Relaxed structures from a DFT study of Ag on Al's site in Al2O3 (R-3c)

They can include metastable forms and reference structures, such as a clean host or a free molecule. Learned potentials proposed many of the starting structures, and made any amorphous part.

A periodic cell (32 Al and 48 O atoms), relaxed in r2SCAN:
80
Lattice="-4.7595 -8.2436 0 -9.5189 0 0 -4.7595 -2.7479 -8.6638" pbc="T T T"
Al -14.278 -8.244 -8.422
Al -9.519 -8.244 -8.422
Al -11.899 -4.122 -8.422
Al -7.139 -4.122 -8.422
O -13.357 -9.618 -7.581
O -8.597 -9.618 -7.581
O -15.929 -8.355 -7.581
O -11.17 -8.355 -7.581
O -13.549 -6.759 -7.581
O -8.79 -6.759 -7.581
O -10.977 -5.496 -7.581
O -6.218 -5.496 -7.581
O -13.549 -4.233 -7.581
O -8.79 -4.233 -7.581
O -11.17 -2.637 -7.581
O -6.41 -2.637 -7.581
Al -11.899 -6.87 -6.74
Al -7.139 -6.87 -6.74
Al -9.519 -2.748 -6.74
Al -4.759 -2.748 -6.74
Al -16.658 -9.618 -6.256
Al -11.899 -9.618 -6.256
Al -14.278 -5.496 -6.256
Al -9.519 -5.496 -6.256
O -15.007 -9.729 -5.415
O -10.248 -9.729 -5.415
O -12.628 -8.133 -5.415
O -7.868 -8.133 -5.415
O -15.2 -6.87 -5.415
O -10.441 -6.87 -5.415
O -12.628 -5.607 -5.415
O -7.868 -5.607 -5.415
O -10.248 -4.011 -5.415
O -5.489 -4.011 -5.415
O -12.82 -2.748 -5.415
O -8.061 -2.748 -5.415
Al -14.278 -8.244 -4.574
Al -9.519 -8.244 -4.574
Al -11.899 -4.122 -4.574
Al -7.139 -4.122 -4.574
Al -11.899 -6.87 -4.09
Al -7.139 -6.87 -4.09
Al -9.519 -2.748 -4.09
Al -4.759 -2.748 -4.09
O -10.977 -8.244 -3.249
O -6.218 -8.244 -3.249
O -13.549 -6.981 -3.249
O -8.79 -6.981 -3.249
O -11.17 -5.385 -3.249
O -6.41 -5.385 -3.249
O -8.597 -4.122 -3.249
O -3.838 -4.122 -3.249
O -11.17 -2.859 -3.249
O -6.41 -2.859 -3.249
O -8.79 -1.263 -3.249
O -4.03 -1.263 -3.249
Al -9.519 -5.496 -2.408
Al -4.76 -5.496 -2.408
Al -7.139 -1.374 -2.408
Al -2.38 -1.374 -2.408
Al -14.278 -8.244 -1.924
Al -9.519 -8.244 -1.924
Al -11.899 -4.122 -1.924
Al -7.139 -4.122 -1.924
O -12.628 -8.355 -1.083
O -7.868 -8.355 -1.083
O -10.248 -6.759 -1.083
O -5.489 -6.759 -1.083
O -12.82 -5.496 -1.083
O -8.061 -5.496 -1.083
O -10.248 -4.233 -1.083
O -5.489 -4.233 -1.083
O -7.868 -2.637 -1.083
O -3.109 -2.637 -1.083
O -10.441 -1.374 -1.083
O -5.681 -1.374 -1.083
Al -11.899 -6.87 -0.242
Al -7.139 -6.87 -0.242
Al -9.519 -2.748 -0.242
Al -4.759 -2.748 -0.242

A periodic cell (1 Ag, 31 Al and 48 O atoms, charge -2), relaxed in r2SCAN:
80
Lattice="-4.7595 -8.2436 0 -9.5189 0 0 -4.7595 -2.7479 -8.6638" pbc="T T T"
Al -14.277 -8.243 -8.413
Al -9.521 -8.202 -8.412
Al -11.861 -4.139 -8.412
Al -7.172 -4.144 -8.412
O -13.447 -9.578 -7.564
O -8.391 -9.283 -7.6
O -11.167 -8.36 -7.567
O -15.847 -8.295 -7.564
O -13.537 -6.856 -7.564
O -8.769 -6.712 -7.576
O -10.949 -5.534 -7.576
O -6.211 -5.492 -7.566
O -13.363 -4.577 -7.6
O -8.836 -4.236 -7.576
O -11.175 -2.632 -7.567
O -6.801 -2.624 -7.602
Ag -4.758 -2.745 -7.249
Al -11.915 -6.884 -6.725
Al -7.117 -6.877 -6.725
Al -9.522 -2.726 -6.725
Al -16.701 -9.632 -6.229
Al -11.863 -9.648 -6.229
Al -9.518 -5.495 -6.25
Al -14.269 -5.449 -6.229
O -15.013 -9.724 -5.386
O -12.629 -8.142 -5.386
O -7.855 -8.109 -5.374
O -15.191 -6.866 -5.386
O -10.434 -6.866 -5.398
O -12.613 -5.631 -5.374
O -7.873 -5.604 -5.398
O -10.249 -4.017 -5.398
O -8.087 -2.748 -5.375
O -10.334 -9.655 -5.272
O -5.509 -4.124 -5.272
O -12.711 -2.709 -5.273
Al -14.278 -8.243 -4.564
Al -9.521 -8.243 -4.551
Al -11.896 -4.12 -4.551
Al -7.139 -4.124 -4.551
Al -4.759 -2.748 -4.242
Al -11.9 -6.872 -4.08
Al -7.135 -6.871 -4.079
Al -9.519 -2.744 -4.079
O -11.001 -8.212 -3.185
O -6.214 -8.244 -3.225
O -13.55 -6.983 -3.225
O -8.799 -6.97 -3.247
O -11.156 -5.38 -3.247
O -6.425 -5.42 -3.185
O -8.6 -4.135 -3.247
O -3.824 -4.111 -3.233
O -11.129 -2.854 -3.185
O -6.406 -2.876 -3.233
O -8.791 -1.258 -3.225
O -4.046 -1.255 -3.233
Al -9.518 -5.496 -2.397
Al -4.741 -5.481 -2.405
Al -7.135 -1.397 -2.405
Al -2.401 -1.367 -2.405
Al -14.278 -8.243 -1.889
Al -9.539 -8.248 -1.934
Al -11.892 -4.1 -1.934
Al -7.124 -4.137 -1.934
O -7.901 -8.355 -1.133
O -10.25 -6.752 -1.084
O -12.802 -5.466 -1.133
O -8.065 -5.501 -1.085
O -10.24 -4.235 -1.085
O -5.48 -4.233 -1.068
O -7.853 -2.666 -1.133
O -3.114 -2.631 -1.068
O -5.684 -1.381 -1.069
O -12.629 -8.352 -1.038
O -5.491 -6.761 -1.039
O -10.437 -1.374 -1.039
Al -7.198 -6.884 -0.22
Al -11.88 -6.811 -0.219
Al -9.477 -2.792 -0.22
Al -4.759 -2.747 -0.222

A periodic cell (1 Ag, 31 Al and 48 O atoms, atomic moments summing to 1.9 μB), relaxed in r2SCAN:
80
Lattice="-4.7595 -8.2436 0 -9.5189 0 0 -4.7595 -2.7479 -8.6638" pbc="T T T"
Al -14.277 -8.247 -8.431
Al -9.527 -8.209 -8.444
Al -11.858 -4.133 -8.445
Al -7.164 -4.15 -8.446
O -13.389 -9.602 -7.576
O -8.481 -9.447 -7.626
O -11.163 -8.364 -7.579
O -15.896 -8.326 -7.581
O -13.542 -6.801 -7.578
O -8.779 -6.741 -7.592
O -10.963 -5.513 -7.592
O -6.209 -5.489 -7.579
O -13.451 -4.425 -7.623
O -8.808 -4.236 -7.592
O -11.176 -2.635 -7.58
O -6.614 -2.629 -7.627
Ag -4.754 -2.751 -6.801
Al -11.891 -6.875 -6.741
Al -7.136 -6.863 -6.744
Al -9.522 -2.751 -6.743
Al -16.633 -9.594 -6.26
Al -11.927 -9.612 -6.259
Al -14.267 -5.529 -6.257
Al -9.517 -5.497 -6.263
O -14.995 -9.727 -5.413
O -12.633 -8.126 -5.41
O -7.866 -8.125 -5.411
O -15.201 -6.881 -5.41
O -10.437 -6.866 -5.416
O -12.619 -5.613 -5.408
O -7.87 -5.61 -5.418
O -10.243 -4.015 -5.417
O -8.067 -2.753 -5.41
O -10.337 -9.679 -5.305
O -5.484 -4.113 -5.307
O -12.729 -2.696 -5.307
Al -14.276 -8.245 -4.567
Al -9.509 -8.219 -4.561
Al -11.877 -4.142 -4.559
Al -7.164 -4.13 -4.561
Al -11.901 -6.874 -4.093
Al -7.132 -6.873 -4.093
Al -9.517 -2.745 -4.093
Al -4.758 -2.748 -4.085
O -8.788 -6.975 -3.256
O -11.162 -5.389 -3.255
O -8.6 -4.127 -3.256
O -10.985 -8.232 -3.229
O -6.213 -8.245 -3.246
O -13.548 -6.984 -3.245
O -6.415 -5.4 -3.231
O -3.826 -4.119 -3.243
O -11.151 -2.859 -3.23
O -6.41 -2.873 -3.242
O -8.789 -1.262 -3.246
O -4.035 -1.257 -3.243
Al -9.517 -5.497 -2.415
Al -4.749 -5.497 -2.416
Al -7.141 -1.384 -2.416
Al -2.382 -1.368 -2.416
Al -14.276 -8.245 -1.915
Al -9.525 -8.247 -1.933
Al -11.894 -4.116 -1.932
Al -7.132 -4.128 -1.932
O -12.629 -8.359 -1.067
O -7.882 -8.356 -1.116
O -10.242 -6.758 -1.092
O -5.483 -6.762 -1.067
O -12.81 -5.484 -1.116
O -8.061 -5.496 -1.092
O -10.245 -4.237 -1.094
O -5.484 -4.234 -1.088
O -7.859 -2.651 -1.117
O -3.108 -2.638 -1.087
O -10.438 -1.371 -1.069
O -5.678 -1.378 -1.088
Al -11.884 -6.852 -0.265
Al -7.16 -6.871 -0.263
Al -9.508 -2.769 -0.266
Al -4.757 -2.75 -0.244

A periodic cell (1 Ag, 31 Al and 48 O atoms, charge +2), relaxed in r2SCAN:
80
Lattice="-4.7595 -8.2436 0 -9.5189 0 0 -4.7595 -2.7479 -8.6638" pbc="T T T"
Al -14.279 -8.246 -8.454
Al -9.549 -8.201 -8.463
Al -7.162 -4.169 -8.464
Al -11.847 -4.12 -8.463
O -13.364 -9.623 -7.597
O -8.553 -9.523 -7.593
O -11.171 -8.372 -7.585
O -15.93 -8.341 -7.604
O -13.538 -6.764 -7.601
O -8.792 -6.754 -7.6
O -10.97 -5.498 -7.601
O -6.2 -5.488 -7.585
O -13.488 -4.327 -7.588
O -8.792 -4.238 -7.6
O -11.186 -2.627 -7.586
O -6.512 -2.644 -7.593
Al -11.877 -6.866 -6.756
Al -7.151 -6.853 -6.757
Al -9.527 -2.768 -6.756
Ag -4.76 -2.747 -6.686
Al -16.591 -9.563 -6.275
Al -11.979 -9.584 -6.272
Al -14.267 -5.582 -6.272
Al -9.518 -5.496 -6.272
O -14.989 -9.726 -5.427
O -10.32 -9.708 -5.353
O -12.642 -8.115 -5.424
O -7.865 -8.131 -5.43
O -15.207 -6.889 -5.425
O -10.439 -6.87 -5.432
O -12.628 -5.609 -5.428
O -7.867 -5.604 -5.433
O -5.466 -4.078 -5.352
O -10.251 -4.012 -5.433
O -12.774 -2.691 -5.353
O -8.063 -2.746 -5.431
Al -14.278 -8.244 -4.565
Al -9.486 -8.189 -4.564
Al -11.868 -4.175 -4.562
Al -7.202 -4.12 -4.563
Al -11.905 -6.88 -4.105
Al -7.127 -6.87 -4.106
Al -9.525 -2.739 -4.105
Al -4.76 -2.746 -3.959
O -10.972 -8.262 -3.282
O -6.215 -8.24 -3.256
O -13.547 -6.986 -3.254
O -8.777 -6.976 -3.261
O -11.17 -5.399 -3.259
O -6.398 -5.373 -3.282
O -8.608 -4.114 -3.261
O -3.83 -4.135 -3.251
O -11.186 -2.857 -3.282
O -8.795 -1.263 -3.256
O -6.426 -2.864 -3.248
O -4.02 -1.249 -3.249
Al -9.517 -5.496 -2.436
Al -4.755 -5.511 -2.421
Al -7.154 -1.372 -2.421
Al -2.367 -1.364 -2.42
Al -14.279 -8.244 -1.934
Al -9.507 -8.246 -1.928
Al -11.904 -4.131 -1.929
Al -7.143 -4.112 -1.929
O -12.63 -8.357 -1.082
O -7.861 -8.354 -1.092
O -10.237 -6.761 -1.108
O -5.487 -6.761 -1.083
O -12.824 -5.503 -1.093
O -8.063 -5.487 -1.107
O -10.254 -4.242 -1.108
O -5.491 -4.229 -1.105
O -7.873 -2.631 -1.094
O -3.111 -2.643 -1.105
O -10.438 -1.371 -1.081
O -5.676 -1.374 -1.105
Al -11.874 -6.872 -0.296
Al -7.148 -6.848 -0.296
Al -9.532 -2.769 -0.297
Al -4.759 -2.748 -0.257

A periodic cell (1 Ag, 31 Al and 48 O atoms, charge -4), relaxed in r2SCAN:
80
Lattice="-4.7595 -8.2436 0 -9.5189 0 0 -4.7595 -2.7479 -8.6638" pbc="T T T"
Al -14.275 -8.239 -8.427
Al -9.533 -8.247 -8.411
Al -11.882 -4.11 -8.407
Al -7.115 -4.128 -8.406
Ag -4.791 -2.747 -7.76
O -13.475 -9.554 -7.563
O -15.826 -8.283 -7.566
O -13.539 -6.877 -7.564
O -8.778 -6.719 -7.57
O -10.943 -5.529 -7.572
O -6.212 -5.519 -7.553
O -8.833 -4.252 -7.574
O -11.15 -2.625 -7.553
O -8.354 -9.205 -7.486
O -11.184 -8.346 -7.548
O -13.293 -4.644 -7.476
O -6.942 -2.653 -7.434
Al -11.93 -6.863 -6.722
Al -7.126 -6.9 -6.723
Al -9.489 -2.723 -6.723
Al -9.518 -5.495 -6.266
Al -16.695 -9.647 -6.2
Al -11.859 -9.633 -6.184
Al -14.28 -5.444 -6.2
O -15.022 -9.718 -5.359
O -12.63 -8.146 -5.359
O -15.184 -6.861 -5.362
O -10.426 -6.86 -5.398
O -7.882 -5.599 -5.401
O -10.247 -4.029 -5.402
O -10.299 -9.651 -5.309
O -7.837 -8.094 -5.342
O -12.609 -5.655 -5.338
O -5.529 -4.094 -5.312
O -12.731 -2.74 -5.316
O -8.118 -2.734 -5.32
Al -9.511 -8.239 -4.554
Al -11.898 -4.127 -4.56
Al -7.146 -4.115 -4.555
Al -14.279 -8.242 -4.457
Al -4.759 -2.748 -4.298
Al -11.901 -6.88 -4.062
Al -7.125 -6.865 -4.066
Al -9.528 -2.737 -4.059
O -6.448 -5.357 -3.25
O -3.839 -4.119 -3.252
O -11.173 -2.906 -3.253
O -10.94 -8.222 -3.239
O -6.233 -8.243 -3.223
O -13.541 -6.967 -3.223
O -8.783 -6.962 -3.231
O -11.153 -5.396 -3.232
O -8.616 -4.128 -3.226
O -6.407 -2.853 -3.247
O -8.784 -1.267 -3.218
O -4.028 -1.265 -3.249
Al -9.515 -5.497 -2.378
Al -4.763 -5.474 -2.432
Al -7.123 -1.374 -2.421
Al -2.39 -1.393 -2.429
Al -9.522 -8.255 -1.921
Al -11.9 -4.108 -1.924
Al -7.123 -4.124 -1.921
Al -14.295 -8.245 -1.562
O -12.401 -8.319 -1.192
O -5.63 -6.556 -1.221
O -10.522 -1.621 -1.233
O -7.881 -8.368 -1.106
O -10.233 -6.753 -1.082
O -12.814 -5.475 -1.112
O -8.067 -5.493 -1.078
O -10.243 -4.253 -1.08
O -5.487 -4.183 -1.073
O -3.145 -2.663 -1.072
O -7.849 -2.647 -1.109
O -5.639 -1.394 -1.071
Al -7.166 -6.899 -0.174
Al -11.885 -6.818 -0.188
Al -9.479 -2.772 -0.188
Al -4.754 -2.748 -0.215

A periodic cell (1 Ag, 31 Al and 48 O atoms, charge -1, atomic moments summing to 1 μB), relaxed in r2SCAN:
80
Lattice="-4.7595 -8.2436 0 -9.5189 0 0 -4.7595 -2.7479 -8.6638" pbc="T T T"
Al -14.279 -8.229 -8.413
Al -9.523 -8.217 -8.424
Al -11.86 -4.126 -8.432
Al -7.178 -4.141 -8.426
O -13.433 -9.571 -7.558
O -8.436 -9.396 -7.617
O -11.169 -8.361 -7.572
O -15.874 -8.314 -7.563
O -13.541 -6.791 -7.566
O -8.781 -6.736 -7.578
O -10.969 -5.517 -7.582
O -6.214 -5.485 -7.567
O -13.442 -4.428 -7.625
O -8.832 -4.241 -7.581
O -11.174 -2.638 -7.565
O -6.735 -2.628 -7.62
Ag -4.771 -2.742 -6.908
Al -11.9 -6.877 -6.73
Al -7.129 -6.871 -6.731
Al -9.522 -2.738 -6.729
Al -11.918 -9.631 -6.261
Al -9.518 -5.495 -6.252
Al -16.665 -9.624 -6.229
Al -14.27 -5.493 -6.238
O -14.999 -9.727 -5.391
O -12.629 -8.132 -5.399
O -7.863 -8.118 -5.394
O -15.196 -6.875 -5.395
O -10.436 -6.868 -5.408
O -12.614 -5.612 -5.395
O -7.87 -5.606 -5.405
O -10.239 -4.018 -5.398
O -8.073 -2.752 -5.387
O -10.321 -9.682 -5.332
O -5.485 -4.132 -5.269
O -12.685 -2.688 -5.227
Al -14.276 -8.245 -4.563
Al -9.514 -8.235 -4.561
Al -11.876 -4.128 -4.541
Al -7.145 -4.128 -4.55
Al -11.901 -6.87 -4.086
Al -7.135 -6.873 -4.082
Al -4.737 -2.76 -4.148
Al -9.515 -2.745 -4.078
O -8.797 -6.973 -3.252
O -10.991 -8.23 -3.222
O -6.213 -8.246 -3.236
O -13.55 -6.983 -3.234
O -11.156 -5.389 -3.245
O -6.424 -5.415 -3.196
O -8.596 -4.131 -3.243
O -3.821 -4.118 -3.22
O -11.121 -2.863 -3.175
O -6.398 -2.871 -3.238
O -8.787 -1.258 -3.232
O -4.05 -1.258 -3.236
Al -9.515 -5.497 -2.4
Al -4.746 -5.491 -2.403
Al -7.137 -1.39 -2.411
Al -2.393 -1.369 -2.411
Al -14.277 -8.243 -1.899
Al -9.534 -8.247 -1.935
Al -11.893 -4.11 -1.92
Al -7.129 -4.132 -1.926
O -12.626 -8.352 -1.055
O -7.898 -8.355 -1.132
O -10.247 -6.756 -1.087
O -12.807 -5.478 -1.115
O -8.065 -5.495 -1.079
O -10.243 -4.235 -1.076
O -5.486 -4.234 -1.072
O -7.859 -2.653 -1.117
O -3.114 -2.634 -1.071
O -5.683 -1.379 -1.078
O -5.486 -6.766 -1.048
O -10.442 -1.363 -1.049
Al -7.182 -6.885 -0.242
Al -11.879 -6.834 -0.237
Al -9.505 -2.763 -0.246
Al -4.762 -2.751 -0.23

A periodic cell (1 Ag, 31 Al and 48 O atoms, charge +1, atomic moments summing to 0.9 μB), relaxed in r2SCAN:
80
Lattice="-4.7595 -8.2436 0 -9.5189 0 0 -4.7595 -2.7479 -8.6638" pbc="T T T"
Al -11.849 -4.119 -8.453
Al -14.28 -8.238 -8.438
Al -9.537 -8.209 -8.447
Al -7.172 -4.153 -8.449
O -13.395 -9.603 -7.584
O -8.51 -9.49 -7.603
O -11.171 -8.367 -7.583
O -15.912 -8.336 -7.584
O -13.54 -6.758 -7.588
O -8.788 -6.749 -7.59
O -10.973 -5.501 -7.592
O -6.205 -5.483 -7.574
O -13.488 -4.326 -7.597
O -8.809 -4.239 -7.593
O -11.181 -2.633 -7.575
O -6.598 -2.632 -7.618
Al -11.881 -6.87 -6.746
Al -7.144 -6.86 -6.745
Al -9.526 -2.76 -6.743
Ag -4.757 -2.754 -6.726
Al -16.609 -9.587 -6.253
Al -11.967 -9.603 -6.285
Al -14.27 -5.559 -6.252
Al -9.516 -5.496 -6.263
O -14.986 -9.729 -5.411
O -10.301 -9.719 -5.384
O -12.633 -8.125 -5.419
O -7.862 -8.129 -5.417
O -15.201 -6.889 -5.412
O -10.435 -6.874 -5.424
O -12.62 -5.609 -5.417
O -7.865 -5.608 -5.42
O -10.239 -4.016 -5.415
O -8.061 -2.75 -5.415
O -5.467 -4.101 -5.318
O -12.723 -2.693 -5.288
Al -14.273 -8.248 -4.561
Al -9.491 -8.209 -4.565
Al -11.863 -4.158 -4.551
Al -7.177 -4.126 -4.557
Al -11.9 -6.879 -4.098
Al -7.127 -6.872 -4.093
Al -9.518 -2.743 -4.091
Al -4.739 -2.763 -4.014
O -10.973 -8.26 -3.273
O -8.784 -6.978 -3.258
O -11.162 -5.399 -3.254
O -6.212 -8.245 -3.248
O -13.544 -6.987 -3.248
O -6.405 -5.388 -3.248
O -8.598 -4.12 -3.25
O -3.821 -4.137 -3.232
O -11.155 -2.865 -3.233
O -6.409 -2.865 -3.246
O -8.788 -1.264 -3.245
O -4.031 -1.256 -3.248
Al -9.515 -5.499 -2.42
Al -4.751 -5.509 -2.41
Al -7.145 -1.378 -2.417
Al -2.374 -1.368 -2.415
Al -14.276 -8.245 -1.921
Al -9.517 -8.247 -1.932
Al -11.897 -4.125 -1.921
Al -7.137 -4.12 -1.923
O -12.625 -8.356 -1.074
O -7.878 -8.357 -1.111
O -10.243 -6.761 -1.1
O -5.483 -6.764 -1.07
O -12.816 -5.494 -1.096
O -8.064 -5.49 -1.093
O -10.249 -4.24 -1.09
O -5.489 -4.232 -1.09
O -7.87 -2.636 -1.092
O -3.11 -2.64 -1.089
O -10.441 -1.366 -1.068
O -5.678 -1.376 -1.095
Al -11.879 -6.86 -0.27
Al -7.158 -6.868 -0.278
Al -9.53 -2.762 -0.276
Al -4.759 -2.75 -0.247

A periodic cell (1 Ag, 75 Al and 114 O atoms, charge -2), relaxed in r2SCAN:
190
Lattice="7.1392 9.6176 4.3319 11.8987 -1.3739 -4.3319 -4.7595 10.9915 -4.3319" pbc="T T T"
O 8.049 7.779 -7.618
O 5.093 9.748 -7.618
O 8.276 11.324 -7.618
Ag 7.139 9.617 -7.26
Al 7.141 6.922 -6.239
Al 4.804 10.963 -6.239
Al 9.472 10.966 -6.239
O 8.797 4.215 -5.408
O 6.212 5.487 -5.419
O 10.984 5.489 -5.423
O 8.806 6.731 -5.396
O 4.016 6.752 -5.41
O 11.182 8.345 -5.41
O 1.642 8.352 -5.423
O 3.807 9.616 -5.396
O 1.632 10.883 -5.408
O 11.179 10.879 -5.419
O 4.026 12.485 -5.419
O 8.805 12.504 -5.396
O 6.22 13.754 -5.41
O 10.989 13.754 -5.408
O 8.792 15.011 -5.422
O 6.387 8.244 -5.279
O 8.705 9.652 -5.279
O 6.326 10.955 -5.279
Al 7.141 4.133 -4.584
Al 11.902 4.136 -4.576
Al 0.011 8.233 -4.576
Al 4.759 8.24 -4.556
Al 9.522 8.244 -4.556
Al 2.389 12.359 -4.584
Al 7.137 12.368 -4.556
Al 11.889 12.361 -4.584
Al 9.504 16.482 -4.576
Al 7.139 9.617 -4.243
Al 11.893 1.414 -4.093
Al 4.762 5.499 -4.096
Al 9.518 5.496 -4.098
Al -2.341 9.602 -4.093
Al 2.381 9.618 -4.098
Al 11.894 9.618 -4.096
Al 4.762 13.735 -4.096
Al 9.519 13.738 -4.098
Al 11.866 17.835 -4.093
O 10.24 1.269 -3.253
O 7.861 2.878 -3.256
O 12.631 2.915 -3.263
O 5.681 4.122 -3.256
O 10.436 4.126 -3.25
O 3.107 5.386 -3.256
O 12.628 5.404 -3.258
O 0.747 6.97 -3.258
O -1.41 8.212 -3.263
O 12.82 8.241 -3.256
O 0.735 9.508 -3.25
O -1.64 11.106 -3.253
O 12.628 11.101 -3.256
O 0.942 12.362 -3.256
O 3.11 13.628 -3.256
O 12.615 13.612 -3.256
O 5.491 15.225 -3.257
O 10.247 15.218 -3.25
O 8.043 16.477 -3.258
O 12.819 16.476 -3.253
O 10.197 17.724 -3.263
O 7.944 0.078 -3.245
O 7.865 5.391 -3.249
O 5.459 6.949 -3.198
O 10.254 6.972 -3.245
O 3.292 8.242 -3.245
O 8.075 8.245 -3.227
O 5.484 9.493 -3.227
O 10.29 9.495 -3.198
O 3.117 11.102 -3.249
O 7.86 11.113 -3.227
O 5.67 12.407 -3.197
O 10.437 12.359 -3.249
O 7.872 13.637 -3.245
O -1.524 13.69 -3.245
O 14.998 15.083 -3.245
Al 9.514 2.739 -2.407
Al 14.291 2.729 -2.421
Al 4.754 2.758 -2.412
Al -2.402 6.868 -2.421
Al 2.385 6.874 -2.409
Al 7.137 6.889 -2.418
Al 11.893 6.872 -2.409
Al -0.005 11 -2.407
Al 4.778 10.984 -2.418
Al 9.504 10.979 -2.418
Al 14.272 10.981 -2.412
Al 2.392 15.113 -2.412
Al 7.141 15.106 -2.409
Al 11.909 15.113 -2.407
Al 9.529 19.255 -2.421
Al 4.755 0.003 -1.93
Al 2.391 4.139 -1.947
Al 7.142 4.133 -1.936
Al 11.902 4.123 -1.934
Al 0 8.239 -1.934
Al 4.768 8.249 -1.928
Al 9.511 8.248 -1.928
Al 14.258 8.244 -1.947
Al 2.388 12.357 -1.936
Al 7.14 12.356 -1.928
Al 11.887 12.362 -1.936
Al 16.657 12.359 -1.93
Al 0.005 16.489 -1.93
Al 4.769 16.469 -1.947
Al 9.516 16.489 -1.934
O 4.043 1.499 -1.094
O 1.475 2.781 -1.149
O 6.227 2.752 -1.091
O -0.727 4.02 -1.087
O 4.048 4.03 -1.107
O 8.789 4.015 -1.089
O 1.657 5.616 -1.092
O 6.417 5.61 -1.08
O 11.17 5.605 -1.092
O 15.92 5.603 -1.087
O 3.835 6.876 -1.079
O 8.6 6.87 -1.078
O 13.346 6.87 -1.092
O 1.649 8.133 -1.092
O 6.412 8.131 -1.067
O 11.166 8.126 -1.078
O 15.891 8.13 -1.149
O 4.03 9.726 -1.078
O 8.79 9.73 -1.067
O 13.524 9.733 -1.107
O 1.462 10.99 -1.089
O 6.216 10.99 -1.067
O 10.971 10.995 -1.08
O 15.718 10.995 -1.094
O 4.03 12.247 -1.08
O 8.788 12.256 -1.078
O 13.54 12.26 -1.091
O 1.65 13.839 -1.09
O 6.417 13.85 -1.078
O 11.167 13.847 -1.089
O 3.846 15.088 -1.107
O 8.599 15.114 -1.092
O 1.656 16.358 -1.094
O 6.415 16.366 -1.092
O 4.051 17.94 -1.149
O 6.226 19.228 -1.087
Al 9.522 5.496 -0.251
Al 2.379 9.615 -0.251
Al 9.517 13.741 -0.251
Al 2.41 1.438 -0.233
Al 4.764 5.505 -0.245
Al 7.139 9.617 -0.23
Al 11.888 9.616 -0.245
Al 16.587 9.611 -0.233
Al 4.766 13.73 -0.245
Al 2.421 17.802 -0.233
Al 4.806 2.765 0.235
Al 2.381 6.869 0.235
Al 7.142 6.87 0.239
Al 11.899 6.87 0.235
Al 4.759 10.988 0.239
Al 9.517 10.993 0.239
Al 14.24 11.023 0.235
Al 2.371 15.064 0.235
Al 7.139 15.112 0.235
O 5.517 4.254 1.071
O 3.31 5.502 1.079
O 8.067 5.488 1.067
O 5.49 6.768 1.087
O 10.257 6.754 1.065
O 3.102 8.349 1.065
O 7.866 8.355 1.089
O 12.618 8.358 1.079
O 5.683 9.619 1.089
O 10.431 9.614 1.087
O 3.1 10.879 1.066
O 7.869 10.877 1.089
O 12.595 10.894 1.071
O 5.496 12.47 1.087
O 10.252 12.485 1.066
O 3.306 13.704 1.071
O 8.06 13.748 1.065
O 5.491 14.991 1.079
Al 9.515 8.229 1.927
Al 4.749 8.255 1.926
Al 7.154 12.368 1.927
Al 7.139 9.617 2.439
O 6.219 8.232 3.268
O 8.799 9.513 3.269
O 6.4 11.107 3.269
